Relaxed structures: Pb3Si2C

One point defect at a time was put into Pb3Si2C: Si vacancy; Pb-on-Si antisite; Pb vacancy (next to 4 Si). The perfect cell has 30 atoms. Its lattice was held, and the atoms relaxed.

Pb3Si2C (I-4m2), relaxed in r2SCAN:
{"group": "I-4m2", "cell": {"a": 4.181, "c": 17.873}, "sites": [["C", "2a", 0, 0, 0], ["Pb", "2d", 0, 0.5, 0.75], ["Pb", "4f", 0, 0.5, 0.0682], ["Si", "4e", 0, 0, 0.3402]]}

A neutral Si vacancy in Pb3Si2C (I-4m2), 30-atom cell, relaxed in r2SCAN:
29
Lattice="4.1811 8.3623 0 8.3623 -4.1811 0 -2.0906 6.2717 -8.9364" pbc="T T T"
C 2.091 6.272 -8.924
Pb 4.181 10.453 -7.788
Pb 8.399 6.209 -7.698
Pb -0.059 6.258 -7.722
Pb 4.241 6.285 -7.722
Pb 8.326 10.516 -7.698
Si 0.088 4.152 -6.071
Si 4.093 8.392 -6.071
Si 8.362 8.362 -6.102
Si 8.426 4.146 -6.01
Si 4.118 4.216 -6.01
Pb 6.304 -0.077 -4.512
Pb 6.272 4.181 -4.463
Pb 6.24 8.44 -4.512
Pb 2.076 4.581 -4.328
Pb 2.106 7.962 -4.328
Si 2.129 2.239 -2.902
Si 10.415 6.123 -2.902
Si 6.447 2.041 -2.844
Si 6.097 6.321 -2.844
Pb 8.704 2.074 -1.262
Pb 3.839 6.289 -1.262
Pb 8.362 -2.091 -1.24
Pb 4.246 2.071 -1.236
Pb 8.297 6.291 -1.236
C 8.414 -0.029 -0.016
C 4.17 4.166 -0.037
C 8.373 4.197 -0.037
C 12.491 4.21 -0.016

A neutral Si vacancy in Pb3Si2C (I-4m2), 30-atom cell, relaxed in LDA:
29
Lattice="4.1179 8.2358 0 8.2358 -4.1179 0 -2.0589 6.1768 -8.8387" pbc="T T T"
C 2.059 6.177 -8.828
Pb 4.118 10.295 -7.729
Pb 8.274 6.109 -7.629
Pb -0.054 6.161 -7.646
Pb 4.172 6.193 -7.646
Pb 8.197 10.362 -7.629
Si 0.129 4.081 -5.999
Si 8.236 8.236 -6.043
Si 3.989 8.273 -5.999
Si 8.331 4.081 -5.932
Si 4.023 4.155 -5.932
Pb 6.223 -0.071 -4.479
Pb 6.131 8.307 -4.479
Pb 6.177 4.118 -4.433
Pb 2.041 4.548 -4.211
Pb 2.076 7.805 -4.211
Si 2.097 2.195 -2.875
Si 10.257 6.041 -2.875
Si 6.362 2.012 -2.815
Si 5.992 6.223 -2.815
Pb 8.596 2.041 -1.256
Pb 3.757 6.195 -1.256
Pb 8.236 -2.059 -1.217
Pb 4.188 2.036 -1.22
Pb 8.166 6.199 -1.22
C 8.287 -0.028 -0.015
C 4.105 4.107 -0.049
C 8.248 4.129 -0.049
C 12.302 4.145 -0.015

A neutral Pb-on-Si antisite in Pb3Si2C (I-4m2), 30-atom cell, relaxed in r2SCAN:
30
Lattice="4.1811 8.3623 0 8.3623 -4.1811 0 -2.0906 6.2717 -8.9364" pbc="T T T"
C -2.044 6.274 -8.907
C 6.225 6.269 -8.907
C 2.088 10.421 -8.903
C 6.275 10.485 -8.903
Pb 0.035 6.287 -7.704
Pb 4.146 6.256 -7.704
Pb 8.33 6.291 -7.727
Pb 8.394 10.433 -7.727
Pb 4.181 10.453 -7.718
Si 4.224 4.149 -6.109
Si -0.064 4.175 -6.11
Si 8.319 4.213 -6.109
Si 4.245 8.368 -6.11
Si 8.362 8.362 -6.063
Pb 2.079 3.949 -4.641
Pb 2.102 8.595 -4.641
Pb 6.262 0.049 -4.435
Pb 6.272 4.181 -4.447
Pb 6.282 8.313 -4.435
Pb 2.091 6.272 -2.972
Si 2.074 2.044 -2.842
Si 6.253 2.12 -2.824
Si 6.291 6.242 -2.824
Si 10.47 6.318 -2.842
Pb 8.362 -2.091 -1.194
Pb 4.161 2.096 -1.212
Pb 8.382 6.266 -1.212
Pb 8.275 2.102 -1.114
Pb 4.269 6.26 -1.114
C 4.181 0 -0.005

A neutral Pb-on-Si antisite in Pb3Si2C (I-4m2), 30-atom cell, relaxed in LDA:
30
Lattice="4.1179 8.2358 0 8.2358 -4.1179 0 -2.0589 6.1768 -8.8387" pbc="T T T"
C -2.015 6.179 -8.81
C 6.133 6.175 -8.81
C 2.051 10.26 -8.805
C 6.184 10.33 -8.805
Pb 8.204 6.195 -7.654
Pb 4.118 10.295 -7.65
Pb 8.267 10.276 -7.654
Pb 0.034 6.192 -7.634
Pb 4.084 6.162 -7.634
Si -0.074 4.112 -6.05
Si 4.192 8.242 -6.05
Si 4.166 4.088 -6.046
Si 8.188 4.148 -6.046
Si 8.236 8.236 -6
Pb 2.044 3.878 -4.599
Pb 2.074 8.475 -4.599
Pb 6.164 0.048 -4.382
Pb 6.177 4.118 -4.393
Pb 6.189 8.188 -4.382
Pb 2.059 6.177 -2.952
Si 2.042 2.016 -2.801
Si 6.165 2.088 -2.782
Si 6.189 6.147 -2.782
Si 10.312 6.22 -2.801
Pb 8.236 -2.059 -1.164
Pb 4.1 2.063 -1.185
Pb 8.254 6.173 -1.185
Pb 8.16 2.072 -1.089
Pb 4.194 6.163 -1.089
C 4.118 0 -0.006

A neutral Pb vacancy (next to 4 Si) in Pb3Si2C (I-4m2), 30-atom cell, relaxed in r2SCAN:
{"group": "I-4", "cell": {"a": 9.349, "c": 17.873}, "sites": [["C", "2a", 0, 0, 0], ["C", "8g", 0.0963, 0.6921, 0.4993], ["Pb", "4f", 0, 0.5, 0.5725], ["Pb", "8g", 0.0672, 0.2182, 0.0728], ["Pb", "8g", 0.1057, 0.2055, 0.4369], ["Pb", "8g", 0.1132, 0.2005, 0.7442], ["Si", "4e", 0, 0, 0.3444], ["Si", "8g", 0.06, 0.6436, 0.2166], ["Si", "8g", 0.0915, 0.7204, 0.8423]]}

A neutral Pb vacancy (next to 4 Si) in Pb3Si2C (I-4m2), 30-atom cell, relaxed in LDA:
{"group": "I-4", "cell": {"a": 9.208, "c": 17.677}, "sites": [["C", "2a", 0, 0, 0], ["C", "8g", 0.0976, 0.6923, 0.4999], ["Pb", "4f", 0, 0.5, 0.5722], ["Pb", "8g", 0.0664, 0.2185, 0.0718], ["Pb", "8g", 0.1065, 0.2091, 0.4361], ["Pb", "8g", 0.1138, 0.1994, 0.7457], ["Si", "4e", 0, 0, 0.3443], ["Si", "8g", 0.0609, 0.6422, 0.2136], ["Si", "8g", 0.0933, 0.7207, 0.8422]]}
